Relaxed structures: CoNiGeSi

In CoNiGeSi, every Ni atom was replaced by Ru, Pd or Pt. Each began in the structure of CoNiGeSi, and the atoms and the lattice relaxed within its symmetry.

CoNiGeSi (Pmm2), relaxed in PBEsol (GPAW):
{"group": "Pmm2", "cell": {"a": 2.952, "b": 3.363, "c": 4.776}, "sites": [["Co", "1d", 0.5, 0.5, 0.6636], ["Ge", "1d", 0.5, 0.5, 0.1618], ["Ni", "1a", 0, 0, 0.3438], ["Si", "1a", 0, 0, 0.8308]]}

CoNiGeSi (Pmm2), relaxed in LAK (VASP):
{"group": "Pmm2", "cell": {"a": 2.946, "b": 3.432, "c": 4.822}, "sites": [["Co", "1d", 0.5, 0.5, 0.6646], ["Ge", "1d", 0.5, 0.5, 0.1593], ["Ni", "1a", 0, 0, 0.3435], ["Si", "1a", 0, 0, 0.8326]]}

CoNiGeSi (Pmm2), relaxed in LDA (SIESTA):
{"group": "Pmm2", "cell": {"a": 2.942, "b": 3.309, "c": 4.747}, "sites": [["Co", "1d", 0.5, 0.5, 0.6635], ["Ge", "1d", 0.5, 0.5, 0.1608], ["Ni", "1a", 0, 0, 0.3448], ["Si", "1a", 0, 0, 0.8309]]}

CoRuGeSi (P4mm), relaxed in PBEsol (GPAW):
{"group": "P4mm", "cell": {"a": 3.116, "c": 5.245}, "sites": [["Co", "1b", 0.5, 0.5, 0.3125], ["Ge", "1b", 0.5, 0.5, 0.864], ["Ru", "1a", 0, 0, 0.6565], ["Si", "1a", 0, 0, 0.167]]}

CoRuGeSi (P4mm), relaxed in rev-vdW-DF2 (VASP):
{"group": "P4mm", "cell": {"a": 3.142, "c": 5.254}, "sites": [["Co", "1b", 0.5, 0.5, 0.3114], ["Ge", "1b", 0.5, 0.5, 0.8631], ["Ru", "1a", 0, 0, 0.6573], ["Si", "1a", 0, 0, 0.1682]]}

CoRuGeSi (started in P4mm), relaxed in LAK (VASP):
{"group": "Pmm2", "cell": {"a": 3.158, "b": 3.159, "c": 5.266}, "sites": [["Co", "1d", 0.5, 0.5, 0.6884], ["Ge", "1d", 0.5, 0.5, 0.1337], ["Ru", "1a", 0, 0, 0.3399], ["Si", "1a", 0, 0, 0.8379]]}

CoRuGeSi (P4mm), relaxed in LDA (SIESTA):
{"group": "P4mm", "cell": {"a": 3.094, "c": 5.218}, "sites": [["Co", "1b", 0.5, 0.5, 0.3125], ["Ge", "1b", 0.5, 0.5, 0.8656], ["Ru", "1a", 0, 0, 0.6545], ["Si", "1a", 0, 0, 0.1674]]}

CoPdGeSi (P4mm), relaxed in PBEsol (GPAW):
{"group": "P4mm", "cell": {"a": 3.242, "c": 5.033}, "sites": [["Co", "1b", 0.5, 0.5, 0.3203], ["Ge", "1b", 0.5, 0.5, 0.8546], ["Pd", "1a", 0, 0, 0.653], ["Si", "1a", 0, 0, 0.1721]]}

CoPdGeSi (started in P4mm), relaxed in rev-vdW-DF2 (VASP):
{"group": "Pmm2", "cell": {"a": 3.27, "b": 3.274, "c": 5.052}, "sites": [["Co", "1d", 0.5, 0.5, 0.6807], ["Ge", "1d", 0.5, 0.5, 0.1466], ["Pd", "1a", 0, 0, 0.3463], ["Si", "1a", 0, 0, 0.8264]]}

CoPdGeSi (started in P4mm), relaxed in LAK (VASP):
{"group": "Pmm2", "cell": {"a": 3.284, "b": 3.292, "c": 5.102}, "sites": [["Co", "1d", 0.5, 0.5, 0.6826], ["Ge", "1d", 0.5, 0.5, 0.1407], ["Pd", "1a", 0, 0, 0.3462], ["Si", "1a", 0, 0, 0.8305]]}

CoPtGeSi (started in P4mm), relaxed in rev-vdW-DF2 (VASP):
{"group": "Pmm2", "cell": {"a": 3.316, "b": 3.329, "c": 4.993}, "sites": [["Co", "1d", 0.5, 0.5, 0.3184], ["Ge", "1d", 0.5, 0.5, 0.851], ["Pt", "1a", 0, 0, 0.6579], ["Si", "1a", 0, 0, 0.1728]]}

CoPtGeSi (started in P4mm), relaxed in LAK (VASP):
{"group": "Pmm2", "cell": {"a": 3.339, "b": 3.341, "c": 4.976}, "sites": [["Co", "1d", 0.5, 0.5, 0.319], ["Ge", "1d", 0.5, 0.5, 0.853], ["Pt", "1a", 0, 0, 0.6593], ["Si", "1a", 0, 0, 0.1686]]}

CoRuGeSi (Pmm2), held on the lattice of CoNiGeSi, spin-polarized, relaxed in PBEsol (GPAW):
{"group": "Pmm2", "cell": {"a": 2.952, "b": 3.363, "c": 4.776}, "sites": [["Co", "1d", 0.5, 0.5, 0.6702], ["Ge", "1d", 0.5, 0.5, 0.1456], ["Ru", "1a", 0, 0, 0.3448], ["Si", "1a", 0, 0, 0.8394]]}

CoRuGeSi (Pmm2), held on the lattice of CoNiGeSi, spin-polarized, relaxed in LAK (VASP):
{"group": "Pmm2", "cell": {"a": 2.946, "b": 3.432, "c": 4.822}, "sites": [["Co", "1d", 0.5, 0.5, 0.6664], ["Ge", "1d", 0.5, 0.5, 0.1427], ["Ru", "1a", 0, 0, 0.3473], ["Si", "1a", 0, 0, 0.8436]]}

CoRuGeSi (Pmm2), held on the lattice of CoNiGeSi, spin-polarized, relaxed in LDA (SIESTA):
{"group": "Pmm2", "cell": {"a": 2.943, "b": 3.308, "c": 4.747}, "sites": [["Co", "1d", 0.5, 0.5, 0.6714], ["Ge", "1d", 0.5, 0.5, 0.1434], ["Ru", "1a", 0, 0, 0.3455], ["Si", "1a", 0, 0, 0.8397]]}
